Relaxed structures from a DFT study of SnO2 (P42/mnm) with Pb on 6.25% of the Sn sites (1.7×10²¹ cm⁻³); periodic array of neutral dopants, at the undoped r2SCAN lattice

They can include metastable forms, forms that only their symmetry keeps from distorting, and reference structures, such as a clean host or a free molecule. Many lattices were held, and may come from another functional.

A doped cell (PbSn15O32), relaxed in r2SCAN on the undoped crystal's lattice:
{"group": "Fmmm", "cell": {"a": 12.804, "b": 13.461, "c": 13.461}, "sites": [["O", "8i", 0, 0, 0.1578], ["O", "8i", 0, 0, 0.3486], ["O", "16j", 0.25, 0.25, 0.0975], ["O", "16m", 0, 0.2487, 0.0969], ["O", "16n", 0.2494, 0, 0.1529], ["O", "16o", 0.1243, 0.0971, 0.5], ["O", "16o", 0.1307, 0.0994, 0], ["O", "32p", 0.125, 0.1529, 0.251], ["Pb", "4a", 0, 0, 0], ["Sn", "4b", 0, 0, 0.5], ["Sn", "8c", 0, 0.25, 0.25], ["Sn", "8f", 0.25, 0.25, 0.25], ["Sn", "8g", 0.2484, 0, 0.5], ["Sn", "16n", 0.1256, 0, 0.252], ["Sn", "16o", 0.1254, 0.2491, 0.5]]}
